Relaxed structures from a DFT study of Ge on Si's site in SiO2 (P3221)

They can include metastable forms and reference structures, such as a clean host or a free molecule. Learned potentials proposed many of the starting structures, and made any amorphous part.

A periodic cell (GeO48Si23), relaxed in DD-RSH-CAM:
72
Lattice="-4.9196 -8.521 0 -9.8392 0 0 0 0 -10.8317" pbc="T T T"
Si -3.636 -6.281 -10.825
Si -6.111 -2.022 -10.821
O -12.057 -6.012 -10.155
O -7.131 -6.013 -10.129
O -9.614 -1.819 -10.146
O -4.709 -1.761 -10.119
O -2.248 -2.495 -9.753
O -9.589 -6.719 -9.745
O -4.673 -6.722 -9.699
O -7.158 -2.498 -9.715
Si -11.008 -6.508 -9.064
Si -6.085 -6.462 -9.01
Si -8.584 -2.309 -9.035
Si -3.639 -2.223 -9.034
O -11.478 -7.907 -8.467
O -9.079 -3.68 -8.394
O -6.568 -7.807 -8.315
O -4.114 -3.562 -8.321
O -10.903 -5.434 -7.888
O -5.96 -5.32 -7.903
O -8.522 -1.234 -7.861
O -3.479 -1.081 -7.938
Si -9.967 -4.323 -7.234
Si -5.048 -4.216 -7.209
Ge -7.536 -0.009 -7.219
Si -2.552 -0.008 -7.221
O -13.454 -7.317 -6.572
O -8.397 -7.466 -6.489
O -10.867 -3.216 -6.529
O -5.974 -3.101 -6.547
O -9.022 -4.98 -6.134
O -4.147 -4.859 -6.061
O -1.624 -0.723 -6.144
O -6.541 -0.621 -5.98
Si -8.546 -6.311 -5.406
Si -3.655 -6.227 -5.41
Si -10.984 -2.062 -5.435
Si -6.072 -2.019 -5.379
O -9.57 -1.8 -4.752
O -12.058 -6.046 -4.749
O -7.148 -6.037 -4.701
O -4.65 -1.809 -4.705
O -9.608 -6.752 -4.306
O -4.674 -6.694 -4.28
O -7.117 -2.505 -4.279
O -2.188 -2.495 -4.309
Si -11.019 -6.489 -3.623
Si -6.088 -6.466 -3.593
Si -8.537 -2.231 -3.616
Si -3.591 -2.241 -3.601
O -11.507 -7.815 -2.894
O -6.541 -7.82 -2.896
O -9.031 -3.567 -2.915
O -4.082 -3.571 -2.882
O -10.885 -5.335 -2.534
O -5.971 -5.318 -2.497
O -8.428 -1.074 -2.527
O -3.461 -1.083 -2.515
Si -12.434 -8.512 -1.803
Si -7.469 -8.513 -1.804
Si -9.959 -4.258 -1.822
Si -5.034 -4.243 -1.795
O -13.359 -7.428 -1.093
O -8.389 -7.42 -1.106
O -10.892 -3.174 -1.128
O -5.955 -3.151 -1.101
O -9.03 -4.942 -0.724
O -4.131 -4.941 -0.687
O -6.607 -0.687 -0.695
O -1.642 -0.685 -0.695
Si -8.53 -6.272 -0.011
Si -1.182 -2.045 -0.014

A periodic cell (GeO48Si23, charge -1, net moment 1 μB), relaxed in DD-RSH-CAM:
72
Lattice="-4.9196 -8.521 0 -9.8392 0 0 0 0 -10.8317" pbc="T T T"
Si -6.123 -1.979 -10.767
O -11.993 -6.051 -10.198
O -7.051 -6.04 -10.189
O -9.609 -1.797 -10.133
O -4.69 -1.738 -10.124
O -9.499 -6.684 -9.776
O -2.245 -2.504 -9.769
O -4.619 -6.709 -9.691
O -7.164 -2.451 -9.668
Si -10.945 -6.618 -9.107
Si -6.043 -6.469 -9.026
Si -8.585 -2.226 -8.972
Si -3.631 -2.213 -9.039
O -11.281 -8.093 -8.654
O -9.087 -3.631 -8.381
O -6.532 -7.81 -8.323
O -4.101 -3.55 -8.32
O -3.456 -1.059 -7.966
O -10.84 -5.507 -7.94
O -5.96 -5.312 -7.936
O -8.527 -1.145 -7.834
Ge -12.524 -8.266 -7.263
Si -9.969 -4.357 -7.27
Si -5.028 -4.237 -7.213
Si -2.522 -0.01 -7.231
O -8.328 -7.447 -6.484
O -10.91 -3.286 -6.55
O -5.947 -3.128 -6.541
O -1.661 -0.787 -6.151
O -13.788 -7.633 -6.071
O -9.012 -4.981 -6.149
O -4.126 -4.958 -6.119
O -6.556 -0.592 -6.097
Si -11.036 -2.134 -5.454
Si -6.105 -1.952 -5.463
Si -8.531 -6.3 -5.408
Si -3.728 -6.281 -5.3
O -12.067 -6.061 -4.762
O -7.159 -6.003 -4.655
O -9.649 -1.871 -4.736
O -4.691 -1.772 -4.73
O -9.607 -6.763 -4.33
O -2.267 -2.576 -4.349
O -7.143 -2.457 -4.347
O -4.65 -6.377 -4
Si -8.546 -2.221 -3.653
Si -11.019 -6.489 -3.649
Si -3.655 -2.254 -3.633
Si -6.14 -6.374 -3.487
O -11.497 -7.802 -2.891
O -6.522 -7.801 -2.891
O -8.986 -3.561 -2.918
O -4.198 -3.547 -2.877
O -10.849 -5.328 -2.565
O -8.439 -1.053 -2.568
O -3.438 -1.091 -2.562
O -6.153 -5.263 -2.342
Si -12.44 -8.509 -1.822
Si -9.916 -4.263 -1.841
Si -2.533 -0.011 -1.83
Si -5.091 -4.231 -1.743
O -13.371 -7.439 -1.104
O -8.37 -7.439 -1.135
O -10.849 -3.194 -1.122
O -5.965 -3.139 -1.01
O -8.963 -4.946 -0.77
O -4.113 -4.956 -0.712
O -6.614 -0.687 -0.718
O -1.631 -0.716 -0.726
Si -8.465 -6.272 -0.052
Si -13.43 -6.286 -0.002
Si -10.998 -2.058 -0.013

A periodic cell (GeO48Si23, charge -2), relaxed in DD-RSH-CAM:
72
Lattice="-4.9196 -8.521 0 -9.8392 0 0 0 0 -10.8317" pbc="T T T"
Si -3.701 -6.355 -10.789
Si -8.664 -6.343 -10.817
Si -6.101 -2.061 -10.81
Si -1.181 -2.001 -10.805
O -12.156 -6.06 -10.085
O -7.294 -6.056 -10.082
O -9.645 -1.717 -10.078
O -4.72 -1.886 -10.047
O -9.744 -6.845 -9.771
O -4.848 -6.74 -9.774
O -7.235 -2.442 -9.78
O -2.253 -2.497 -9.748
Si -11.127 -6.595 -8.977
Si -6.179 -6.379 -8.967
Si -8.589 -2.219 -8.965
Si -3.628 -2.298 -8.949
O -9.098 -3.655 -8.456
O -11.637 -7.902 -8.299
O -6.594 -7.727 -8.214
O -3.953 -3.615 -8.166
O -6.101 -5.139 -7.997
O -10.872 -5.424 -7.918
O -3.447 -1.074 -7.944
O -8.517 -1.248 -7.748
Si -9.945 -4.312 -7.288
Si -2.564 -0.009 -7.179
O -4.021 -5.921 -7.124
Si -4.904 -4.407 -7.076
Ge -12.676 -8.369 -6.859
O -5.91 -3.127 -6.663
O -10.833 -3.215 -6.543
O -8.445 -7.517 -6.42
O -8.994 -4.979 -6.193
O -1.62 -0.734 -6.114
O -6.45 -0.688 -5.986
Si -3.77 -6.013 -5.538
O -4.393 -4.503 -5.454
Si -6.022 -2.102 -5.475
Si -8.587 -6.3 -5.413
Si -10.95 -2.079 -5.436
O -12.15 -5.991 -4.825
O -7.204 -6.051 -4.682
O -9.547 -1.846 -4.726
O -4.641 -1.847 -4.685
O -4.727 -6.84 -4.499
O -9.691 -6.651 -4.324
O -7.082 -2.62 -4.347
O -2.145 -2.524 -4.309
Si -6.041 -6.476 -3.685
Si -11.124 -6.391 -3.687
Si -8.455 -2.282 -3.647
Si -3.56 -2.255 -3.626
O -6.494 -7.768 -2.86
O -11.548 -7.692 -2.874
O -8.976 -3.577 -2.869
O -3.966 -3.511 -2.748
O -5.851 -5.301 -2.624
O -10.977 -5.205 -2.62
O -8.313 -1.107 -2.57
O -3.408 -1.036 -2.593
Si -7.459 -8.486 -1.819
Si -4.986 -4.258 -1.8
Si -9.992 -4.234 -1.833
Si -7.46 -0.004 -1.806
O -8.437 -7.443 -1.123
O -5.954 -3.222 -1.073
O -10.848 -3.108 -1.111
O -13.358 -7.542 -1.02
O -6.478 -0.719 -0.768
O -9.169 -5.025 -0.727
O -4.125 -5.024 -0.713
O -1.668 -0.661 -0.684

A periodic cell (GeO48Si23, charge +1, net moment 1 μB), relaxed in DD-RSH-CAM:
72
Lattice="-4.9196 -8.521 0 -9.8392 0 0 0 0 -10.8317" pbc="T T T"
Si -6.096 -2.023 -10.829
O -9.607 -1.843 -10.183
O -12.107 -6.116 -10.102
O -7.126 -5.992 -10.131
O -4.702 -1.749 -10.117
O -9.57 -6.704 -9.753
O -4.697 -6.76 -9.699
O -7.14 -2.489 -9.707
O -2.237 -2.499 -9.747
Si -10.948 -6.379 -9.101
Si -8.583 -2.324 -9.077
Si -6.1 -6.465 -9.003
Si -3.633 -2.223 -9.035
O -11.458 -7.902 -8.44
O -9.064 -3.667 -8.375
O -6.593 -7.804 -8.31
O -4.105 -3.568 -8.33
O -10.876 -5.416 -7.868
O -5.952 -5.326 -7.9
O -8.557 -1.188 -7.934
O -3.499 -1.079 -7.933
Si -9.939 -4.286 -7.194
Si -5.045 -4.212 -7.219
Si -2.574 -0.004 -7.213
Ge -7.662 -0.073 -7.077
O -13.466 -7.273 -6.576
O -5.977 -3.095 -6.563
O -8.431 -7.456 -6.499
O -10.862 -3.191 -6.521
O -9.01 -4.965 -6.108
O -4.146 -4.835 -6.054
O -1.64 -0.706 -6.132
O -6.485 -0.621 -6.018
Si -8.543 -6.311 -5.394
Si -3.66 -6.185 -5.379
Si -10.989 -2.04 -5.419
Si -6.04 -2.04 -5.375
O -12.05 -6.05 -4.752
O -9.554 -1.768 -4.774
O -7.14 -6.047 -4.701
O -4.628 -1.818 -4.707
O -9.608 -6.757 -4.3
O -4.67 -6.695 -4.271
O -7.122 -2.476 -4.303
O -2.17 -2.493 -4.285
Si -11.016 -6.497 -3.615
Si -6.09 -6.475 -3.584
Si -3.579 -2.251 -3.586
Si -8.542 -2.23 -3.624
O -11.514 -7.828 -2.903
O -6.543 -7.834 -2.901
O -9.043 -3.573 -2.942
O -4.076 -3.588 -2.883
O -10.891 -5.349 -2.522
O -5.968 -5.332 -2.482
O -8.428 -1.092 -2.519
O -3.472 -1.091 -2.501
Si -7.473 -8.518 -1.807
Si -9.967 -4.252 -1.84
Si -5.027 -4.252 -1.792
Si -7.516 -0.004 -1.808
O -13.372 -7.443 -1.107
O -8.388 -7.411 -1.117
O -10.91 -3.178 -1.143
O -5.946 -3.154 -1.101
O -9.043 -4.925 -0.721
O -4.123 -4.949 -0.674
O -6.611 -0.681 -0.68
O -1.648 -0.679 -0.69
Si -8.501 -6.253 -0.042
Si -3.687 -6.315 -0.007
Si -1.193 -2.047 -0.03

A periodic cell (GeO48Si23, charge -1, atomic moments summing to 0.7 μB), relaxed in r2SCAN:
72
Lattice="-4.9196 -8.521 0 -9.8392 0 0 0 0 -10.8317" pbc="T T T"
Si -13.407 -6.248 -10.829
Si -6.105 -1.946 -10.769
O -11.918 -6.029 -10.251
O -6.967 -6.024 -10.251
O -9.522 -1.783 -10.203
O -4.613 -1.73 -10.198
O -9.404 -6.699 -9.698
O -2.164 -2.521 -9.703
O -4.54 -6.724 -9.624
O -7.087 -2.483 -9.612
Si -10.911 -6.654 -9.115
Si -6.023 -6.506 -9.027
Si -8.56 -2.264 -8.978
Si -3.613 -2.249 -9.044
O -11.277 -8.162 -8.725
O -6.553 -7.89 -8.392
O -9.103 -3.703 -8.447
O -4.128 -3.629 -8.387
O -10.884 -5.565 -7.89
O -6.012 -5.369 -7.88
O -3.513 -1.125 -7.898
O -8.599 -1.222 -7.776
Ge -12.566 -8.269 -7.285
Si -10.008 -4.356 -7.276
Si -5.072 -4.233 -7.217
Si -2.562 -0.013 -7.233
O -8.384 -7.385 -6.564
O -10.968 -3.233 -6.614
O -6 -3.073 -6.6
O -13.873 -7.563 -6.109
O -9.044 -4.904 -6.091
O -4.15 -4.87 -6.056
O -1.688 -0.713 -6.078
O -6.564 -0.516 -6.018
Si -11.015 -2.103 -5.456
Si -6.085 -1.919 -5.457
Si -8.513 -6.265 -5.414
Si -3.723 -6.234 -5.28
O -12.011 -6.037 -4.819
O -9.572 -1.855 -4.8
O -4.61 -1.755 -4.796
O -7.075 -5.986 -4.726
O -9.536 -6.772 -4.269
O -2.189 -2.593 -4.284
O -7.06 -2.478 -4.275
O -4.578 -6.399 -3.915
Si -11.007 -6.522 -3.651
Si -8.524 -2.261 -3.651
Si -3.636 -2.285 -3.632
Si -6.118 -6.411 -3.494
O -11.526 -7.879 -2.957
O -6.546 -7.872 -2.962
O -9.012 -3.645 -2.985
O -4.23 -3.619 -2.944
O -10.907 -5.389 -2.494
O -8.495 -1.118 -2.501
O -3.494 -1.147 -2.488
O -6.197 -5.323 -2.299
Si -12.484 -8.511 -1.821
Si -9.956 -4.266 -1.837
Si -2.573 -0.008 -1.827
Si -5.13 -4.233 -1.744
O -13.421 -7.379 -1.156
O -8.421 -7.373 -1.199
O -10.902 -3.134 -1.184
O -6.023 -3.077 -1.087
O -8.987 -4.868 -0.698
O -6.638 -0.611 -0.658
O -1.656 -0.636 -0.656
O -4.134 -4.878 -0.641
Si -8.439 -6.234 -0.049
Si -10.974 -2.021 -0.012

A periodic cell (GeO48Si23, charge -2), relaxed in r2SCAN:
72
Lattice="-4.9196 -8.521 0 -9.8392 0 0 0 0 -10.8317" pbc="T T T"
Si -8.651 -6.304 -10.818
Si -3.677 -6.319 -10.787
Si -6.083 -2.025 -10.812
Si -1.147 -1.952 -10.803
O -12.068 -6.055 -10.15
O -7.208 -6.039 -10.172
O -9.544 -1.699 -10.15
O -4.632 -1.856 -10.136
O -9.655 -6.867 -9.694
O -4.772 -6.76 -9.712
O -7.142 -2.475 -9.702
O -2.161 -2.496 -9.678
Si -11.106 -6.646 -8.972
Si -6.164 -6.406 -8.974
Si -8.563 -2.263 -8.962
Si -3.606 -2.314 -8.961
O -9.133 -3.728 -8.523
O -11.666 -7.996 -8.369
O -6.618 -7.8 -8.286
O -3.991 -3.674 -8.243
O -6.193 -5.178 -7.948
O -3.509 -1.123 -7.876
O -10.915 -5.49 -7.848
O -8.573 -1.343 -7.675
Si -9.994 -4.306 -7.29
Si -7.53 -8.519 -7.177
O -4.03 -5.938 -7.136
Si -4.951 -4.408 -7.092
Ge -12.743 -8.362 -6.852
O -5.928 -3.071 -6.71
O -10.91 -3.155 -6.611
O -8.51 -7.435 -6.502
O -9.029 -4.876 -6.118
O -1.655 -0.652 -6.041
O -6.459 -0.613 -5.902
Si -3.747 -5.997 -5.53
Si -5.988 -2.062 -5.47
Si -8.574 -6.249 -5.416
O -4.422 -4.478 -5.442
Si -10.931 -2.042 -5.441
O -12.075 -5.964 -4.885
O -7.125 -6.04 -4.759
O -9.468 -1.834 -4.798
O -4.545 -1.812 -4.747
O -4.643 -6.866 -4.437
O -9.614 -6.656 -4.253
O -6.995 -2.641 -4.284
O -2.061 -2.535 -4.241
Si -6.023 -6.518 -3.684
Si -11.106 -6.424 -3.686
Si -8.434 -2.324 -3.653
Si -3.531 -2.284 -3.616
O -11.575 -7.778 -2.955
O -6.524 -7.853 -2.923
O -9.01 -3.662 -2.943
O -3.979 -3.595 -2.81
O -5.9 -5.367 -2.558
O -11.046 -5.266 -2.545
O -8.372 -1.176 -2.507
O -3.46 -1.108 -2.498
Si -7.503 -8.483 -1.806
Si -5.023 -4.257 -1.796
Si -10.04 -4.228 -1.832
Si -7.508 -0.006 -1.814
O -8.502 -7.378 -1.193
O -10.896 -3.028 -1.181
O -13.417 -7.471 -1.099
O -6.011 -3.161 -1.142
O -9.205 -4.942 -0.653
O -6.51 -0.642 -0.709
O -4.151 -4.937 -0.63
O -1.691 -0.568 -0.602
